Crystal record: Na4AuH3 (Fmmm)

This crystal was built from Cs4AuH3 (Pmmm) by rearranging the H and Au atoms into a pattern of space group Fmmm, then replacing Cs by Na.

How was it computed?
PBEsol: plane-wave DFT (GPAW), gave the structure
HSE06: hybrid DFT (VASP), at the PBEsol geometry
SevenNet-0: machine-learned potential, relaxed for itself

Computing times, on virtual CPUs of a shared Intel Xeon server
Method | k-points | One run
PBEsol (GPAW) | 5×5×5 | 4 min on 2 CPUs
r2SCAN (VASP) | 5×5×5 | not given
MS0 (VASP) | 5×5×5 | not given
r2SCAN50 (VASP) | 3×3×3 | not given
HSE06 (VASP) | 3×3×3 | not given
SevenNet-0 | n/a | under 1 s on 1 CPU
One run is the wall time to compute the 16-atom cell from scratch, at fixed geometry with those k-points, plus any analysis of its bands, orbitals and charges, which differs between methods.

A machine-learned potential finds that this structure, once disturbed, distorts and gains at least 21 meV per atom.

What does the calculation predict?
Property | PBEsol | HSE06 | SevenNet-0
Band gap (eV) | 1.20 | 1.76 | n/a
Formation energy (eV/atom) | −0.085 | n/a | −0.116
Volume per atom (Å³) | 17.55 | n/a | 18.01
Harmonic-mean electron mass (m_e) | 0.349 | n/a | n/a

In PBEsol the gap is direct; the valence edge is mainly Au s; the conduction edge is mainly Na s and Au p. r2SCAN50 typically makes a semiconductor's gap 2.2 eV too wide. The hybrid r2SCAN50 in the program VASP disagrees on the band gap, giving 3.76 eV.

What is known of its stability?
At 0 K, SevenNet-0 finds it unstable, with imaginary vibration at the zone centre (down to 263i cm⁻¹).

Where are the atoms?
The crystal is orthorhombic (Fmmm). Its primitive cell in extended XYZ format, in Å:
16
Lattice="-3.8176 5.1275 0 -3.8176 -5.1275 0 3.8176 0 7.1744" pbc="T T T"
H 0 2.564 3.587
H 0 -2.564 3.587
H -5.726 0 1.767
H -1.909 0 5.407
H -3.818 -2.564 0
H -3.818 2.564 0
Au -1.909 0 1.425
Au 1.909 0 5.749
Na -7.182 0 0
Na -4.271 0 0
Na 0 0 3.587
Na -3.818 0 3.587
Na -1.909 -2.776 1.872
Na -1.909 2.776 1.872
Na -1.909 -2.351 5.302
Na -1.909 2.351 5.302